Relaxed structures: TaMoC2

In TaMoC2, one Ta atom in 9 was replaced by Mn or Nb. All runs used one cell of 36 atoms, in which the atoms and the lattice relaxed.

TaMoC2 (P-6m2), relaxed in LDA (GPAW):
{"group": "P-6m2", "cell": {"a": 2.93, "c": 5.634}, "sites": [["C", "2i", "2/3", "1/3", 0.2396], ["Mo", "1a", 0, 0, 0], ["Ta", "1b", 0, 0, 0.5]]}

Mn substituting for Ta in TaMoC2 (P-6m2), 1 in 9, relaxed in LDA (GPAW):
{"group": "R3m", "cell": {"a": 8.735, "c": 16.83}, "sites": [["C", "9b", 0.2161, 0.1081, 0.2508], ["C", "9b", 0.2166, 0.1083, 0.0823], ["C", "9b", 0.2209, 0.1105, 0.4127], ["C", "9b", 0.2216, 0.4432, 0.414], ["C", "9b", 0.2221, 0.4443, 0.5867], ["C", "9b", 0.2222, 0.4443, 0.2535], ["Mn", "3a", 0, 0, 0.1669], ["Mo", "3a", 0, 0, 0.0017], ["Mo", "3a", 0, 0, 0.3318], ["Mo", "3a", 0, 0, 0.6665], ["Mo", "18c", 0.0001, 0.3323, 0.3333], ["Ta", "3a", 0, 0, 0.4995], ["Ta", "3a", 0, 0, 0.834], ["Ta", "18c", 0.0055, 0.3376, 0.8333]]}

Nb substituting for Ta in TaMoC2 (P-6m2), 1 in 9, relaxed in LDA (GPAW):
{"group": "R3m", "cell": {"a": 8.791, "c": 16.9}, "sites": [["C", "9b", 0.222, 0.4439, 0.9202], ["C", "9b", 0.222, 0.4439, 0.7464], ["C", "9b", 0.2221, 0.1111, 0.4132], ["C", "9b", 0.2222, 0.1111, 0.5868], ["C", "9b", 0.2222, 0.1111, 0.9201], ["C", "9b", 0.2222, 0.1111, 0.7466], ["Mo", "3a", 0, 0, 0.0001], ["Mo", "3a", 0, 0, 0.3333], ["Mo", "3a", 0, 0, 0.6666], ["Mo", "18c", 0.0001, 0.3334, 0.3333], ["Nb", "3a", 0, 0, 0.1667], ["Ta", "3a", 0, 0, 0.4999], ["Ta", "3a", 0, 0, 0.8334], ["Ta", "18c", 0, 0.3334, 0.5]]}
